Relaxed structures: LiAgO

In LiAgO, every Ag atom was replaced by Na, Cu or Au. Each began in the structure of LiAgO, and the atoms and the lattice relaxed within its symmetry.

LiNaO (I4/mmm), unstable to distortion according to a learned potential, relaxed in PBE:
{"group": "I4/mmm", "cell": {"a": 9.721, "c": 3.748}, "sites": [["Li", "8j", 0, 0.3744, 0.5], ["Na", "8h", 0.1639, 0.1639, 0], ["O", "8i", 0, 0.3171, 0]]}

LiCuO (I4/mmm), relaxed in PBE:
{"group": "I4/mmm", "cell": {"a": 8.502, "c": 3.873}, "sites": [["Cu", "8h", 0.1584, 0.1584, 0], ["Li", "8j", 0, 0.3503, 0.5], ["O", "8i", 0, 0.309, 0]]}

LiAuO (I4/mmm), held on the lattice of LiAgO, relaxed in PBE:
{"group": "I4/mmm", "cell": {"a": 9.279, "c": 3.815}, "sites": [["Au", "8h", 0.1618, 0.1618, 0], ["Li", "8j", 0, 0.3518, 0.5], ["O", "8i", 0, 0.3182, 0]]}
